Relaxed structures: ScRh4In3

A uniaxial stress strained ScRh4In3 along [010]. Positive strain is tensile. Indices refer to the conventional cell of the ordered crystal (Pmmm). On the cubic axes of the simpler crystal in which Sc and In aren't told apart, [010] is of the type <110>. The atoms and the rest of the lattice relaxed, so that the only stress is the imposed one.

ScRh4In3 (Pmmm), -3% uniaxial strain along [010], relaxed in r2SCAN (VASP):
{"group": "Pmmm", "cell": {"a": 3.429, "b": 4.293, "c": 8.888}, "sites": [["In", "1c", 0, 0, 0.5], ["In", "2r", 0, 0.5, 0.2483], ["Rh", "1f", 0.5, 0.5, 0], ["Rh", "1h", 0.5, 0.5, 0.5], ["Rh", "2s", 0.5, 0, 0.2478], ["Sc", "1a", 0, 0, 0]]}

ScRh4In3 (Pmmm), -3% uniaxial strain along [010], relaxed in PBEsol (GPAW):
{"group": "Pmmm", "cell": {"a": 3.433, "b": 4.252, "c": 8.804}, "sites": [["In", "1c", 0, 0, 0.5], ["In", "2r", 0, 0.5, 0.2478], ["Rh", "1f", 0.5, 0.5, 0], ["Rh", "1h", 0.5, 0.5, 0.5], ["Rh", "2s", 0.5, 0, 0.2476], ["Sc", "1a", 0, 0, 0]]}

ScRh4In3 (Pmmm), -1.5% uniaxial strain along [010], relaxed in r2SCAN (VASP):
{"group": "Pmmm", "cell": {"a": 3.391, "b": 4.36, "c": 8.881}, "sites": [["In", "1c", 0, 0, 0.5], ["In", "2r", 0, 0.5, 0.2481], ["Rh", "1f", 0.5, 0.5, 0], ["Rh", "1h", 0.5, 0.5, 0.5], ["Rh", "2s", 0.5, 0, 0.2477], ["Sc", "1a", 0, 0, 0]]}

ScRh4In3 (Pmmm), -1.5% uniaxial strain along [010], relaxed in PBEsol (GPAW):
{"group": "Pmmm", "cell": {"a": 3.398, "b": 4.318, "c": 8.794}, "sites": [["In", "1c", 0, 0, 0.5], ["In", "2r", 0, 0.5, 0.2477], ["Rh", "1f", 0.5, 0.5, 0], ["Rh", "1h", 0.5, 0.5, 0.5], ["Rh", "2s", 0.5, 0, 0.2476], ["Sc", "1a", 0, 0, 0]]}

ScRh4In3 (Pmmm), +1.5% uniaxial strain along [010], relaxed in r2SCAN (VASP):
{"group": "Pmmm", "cell": {"a": 3.327, "b": 4.493, "c": 8.865}, "sites": [["In", "1c", 0, 0, 0.5], ["In", "2r", 0, 0.5, 0.2479], ["Rh", "1f", 0.5, 0.5, 0], ["Rh", "1h", 0.5, 0.5, 0.5], ["Rh", "2s", 0.5, 0, 0.2476], ["Sc", "1a", 0, 0, 0]]}

ScRh4In3 (Pmmm), +1.5% uniaxial strain along [010], relaxed in PBEsol (GPAW):
{"group": "Pmmm", "cell": {"a": 3.33, "b": 4.449, "c": 8.785}, "sites": [["In", "1c", 0, 0, 0.5], ["In", "2r", 0, 0.5, 0.2475], ["Rh", "1f", 0.5, 0.5, 0], ["Rh", "1h", 0.5, 0.5, 0.5], ["Rh", "2s", 0.5, 0, 0.2475], ["Sc", "1a", 0, 0, 0]]}

ScRh4In3 (Pmmm), +3% uniaxial strain along [010], relaxed in r2SCAN (VASP):
{"group": "Pmmm", "cell": {"a": 3.297, "b": 4.559, "c": 8.861}, "sites": [["In", "1c", 0, 0, 0.5], ["In", "2r", 0, 0.5, 0.2478], ["Rh", "1f", 0.5, 0.5, 0], ["Rh", "1h", 0.5, 0.5, 0.5], ["Rh", "2s", 0.5, 0, 0.2476], ["Sc", "1a", 0, 0, 0]]}

ScRh4In3 (Pmmm), +3% uniaxial strain along [010], relaxed in PBEsol (GPAW):
{"group": "Pmmm", "cell": {"a": 3.297, "b": 4.515, "c": 8.787}, "sites": [["In", "1c", 0, 0, 0.5], ["In", "2r", 0, 0.5, 0.2474], ["Rh", "1f", 0.5, 0.5, 0], ["Rh", "1h", 0.5, 0.5, 0.5], ["Rh", "2s", 0.5, 0, 0.2475], ["Sc", "1a", 0, 0, 0]]}

ScRh4In3 (Pmmm), +3% uniaxial strain along [010], other dimensions held, relaxed in r2SCAN (VASP):
{"group": "Pmmm", "cell": {"a": 3.357, "b": 4.559, "c": 8.873}, "sites": [["In", "1c", 0, 0, 0.5], ["In", "2r", 0, 0.5, 0.2477], ["Rh", "1f", 0.5, 0.5, 0], ["Rh", "1h", 0.5, 0.5, 0.5], ["Rh", "2s", 0.5, 0, 0.2477], ["Sc", "1a", 0, 0, 0]]}

ScRh4In3 (Pmmm), +3% uniaxial strain along [010], other dimensions held, relaxed in PBEsol (GPAW):
{"group": "Pmmm", "cell": {"a": 3.362, "b": 4.515, "c": 8.788}, "sites": [["In", "1c", 0, 0, 0.5], ["In", "2r", 0, 0.5, 0.2474], ["Rh", "1f", 0.5, 0.5, 0], ["Rh", "1h", 0.5, 0.5, 0.5], ["Rh", "2s", 0.5, 0, 0.2476], ["Sc", "1a", 0, 0, 0]]}
